Relaxed structures: Li2MnFeO4

Biaxial strain was applied to Li2MnFeO4 in the (001) plane. Positive strain is tensile. Indices refer to the conventional cell of the ordered crystal (P2). The atoms and the rest of the lattice relaxed, so that the only stress is the imposed one.

Li2MnFeO4 (P2), spin-polarized, relaxed in PBE (Quantum ESPRESSO) (doubtful):
{"group": "P2", "cell": {"a": 2.884, "b": 5.916, "c": 4.293, "beta": 90.42}, "sites": [["Fe", "1a", 0, 0.8578, 0], ["Li", "1a", 0, 0.3775, 0], ["Li", "1d", 0.5, 0.6087, 0.5], ["Mn", "1d", 0.5, 0.1404, 0.5], ["O", "1b", 0, 0.3547, 0.5], ["O", "1b", 0, 0.906, 0.5], ["O", "1c", 0.5, 0.113, 0], ["O", "1c", 0.5, 0.6418, 0]]}

Li2MnFeO4 (P2), -0.5% biaxial strain in the (001) plane, spin-polarized, relaxed in PBE (Quantum ESPRESSO) (doubtful):
{"group": "P2", "cell": {"a": 2.87, "b": 5.885, "c": 4.318, "beta": 90.42}, "sites": [["Fe", "1a", 0, 0.858, 0], ["Li", "1a", 0, 0.3774, 0], ["Li", "1d", 0.5, 0.61, 0.5], ["Mn", "1d", 0.5, 0.1401, 0.5], ["O", "1b", 0, 0.3557, 0.5], ["O", "1b", 0, 0.9044, 0.5], ["O", "1c", 0.5, 0.1137, 0], ["O", "1c", 0.5, 0.6407, 0]]}

Li2MnFeO4 (P2), -1% biaxial strain in the (001) plane, spin-polarized, relaxed in PBE (Quantum ESPRESSO) (doubtful):
{"group": "P2", "cell": {"a": 2.855, "b": 5.855, "c": 4.345, "beta": 90.43}, "sites": [["Fe", "1a", 0, 0.8581, 0], ["Li", "1a", 0, 0.3772, 0], ["Li", "1d", 0.5, 0.6112, 0.5], ["Mn", "1d", 0.5, 0.1399, 0.5], ["O", "1b", 0, 0.3567, 0.5], ["O", "1b", 0, 0.9028, 0.5], ["O", "1c", 0.5, 0.1145, 0], ["O", "1c", 0.5, 0.6396, 0]]}

Li2MnFeO4 (P2), -1.5% biaxial strain in the (001) plane, spin-polarized, relaxed in PBE (Quantum ESPRESSO) (doubtful):
{"group": "P2", "cell": {"a": 2.841, "b": 5.826, "c": 4.368, "beta": 90.44}, "sites": [["Fe", "1a", 0, 0.8581, 0], ["Li", "1a", 0, 0.3769, 0], ["Li", "1d", 0.5, 0.6123, 0.5], ["Mn", "1d", 0.5, 0.1396, 0.5], ["O", "1b", 0, 0.3578, 0.5], ["O", "1b", 0, 0.9013, 0.5], ["O", "1c", 0.5, 0.1153, 0], ["O", "1c", 0.5, 0.6385, 0]]}

Li2MnFeO4 (P2), -1.5% biaxial strain in the (001) plane, other dimensions held, spin-polarized, relaxed in PBE (Quantum ESPRESSO) (doubtful):
{"group": "P2", "cell": {"a": 2.841, "b": 5.826, "c": 4.293, "beta": 90.4}, "sites": [["Fe", "1a", 0, 0.8566, 0], ["Li", "1a", 0, 0.3779, 0], ["Li", "1d", 0.5, 0.6115, 0.5], ["Mn", "1d", 0.5, 0.1407, 0.5], ["O", "1b", 0, 0.3584, 0.5], ["O", "1b", 0, 0.9018, 0.5], ["O", "1c", 0.5, 0.1157, 0], ["O", "1c", 0.5, 0.6373, 0]]}
